Monoclinic Lu6CN2 from first principles

Lu6CN2 was modelled from Sc6CN2 (C2/m) by replacing Sc by Lu.

Method
r2SCAN: meta-GGA DFT (our DFT code), gave the structure
HSE06: hybrid DFT (our DFT code), relaxed for itself
PBEsol: plane-wave DFT (our DFT code), relaxed for itself

Computing times, on virtual CPUs of a shared AMD EPYC server
Method | k-points | One run
r2SCAN (our DFT code) | 10×5×10 | 1.9 min on 2 CPUs
PBEsol (our DFT code) | 10×5×10 | 2.4 min on 1 CPU
LAK (VASP) | 10×5×10 | not given
HISS (our DFT code) | 10×5×10 | 86 s on 16 CPUs
HSE06 (our DFT code) | 10×5×10 | 76 s on 16 CPUs
One run is the wall time to compute the 9-atom cell from scratch, at fixed geometry with those k-points, plus any analysis of its bands, orbitals and charges, which differs between methods.

The formation energy's elemental references include diamond-cubic C. HSE06 tends to make a metal's bands too wide and its moments too large, so a GGA is often nearer to measurement. The density of states is a broadened average over interpolated bands, and can be 20% or more from the value at the Fermi level itself.

Structure
The crystal is monoclinic (C2/m). Its primitive cell in fractional coordinates:
a, b, c = 3.418, 6.908, 7.704 Å; α, β, γ = 103.99°, 102.82°, 90°
C 0 0 0
N 0.331 0.6629 0.6619
N 0.669 0.3371 0.3381
Lu 0.1632 0.0958 0.3264
Lu 0.8368 0.9042 0.6736
Lu 0.1712 0.5726 0.3424
Lu 0.8288 0.4274 0.6576
Lu 0.4953 0.7589 0.9907
Lu 0.5047 0.2411 0.0093

Properties
Formation energy (eV/atom): r2SCAN gives −1.051, HSE06 gives −0.945, PBEsol gives −0.955
Volume per atom (Å³): r2SCAN gives 19.09, HSE06 gives 19.46, PBEsol gives 18.58
Bulk modulus (GPa): r2SCAN gives 93, PBEsol gives 92
Density of states at E_F (states/eV per atom): r2SCAN gives 0.49, HSE06 gives 0.41, PBEsol gives 0.56
Shear modulus (GPa): r2SCAN gives 54, PBEsol gives 55
Debye temperature from elasticity (K): r2SCAN gives 280, PBEsol gives 280

It has no band gap in r2SCAN, and the states at the Fermi level are mainly Lu d. It has none in HISS or HSE06 either. The machine-learned potential MACE-MPA-0 disagrees on the shear modulus, giving 35 GPa.

Stability
At 0 K, PBEsol finds no imaginary vibration at the zone centre.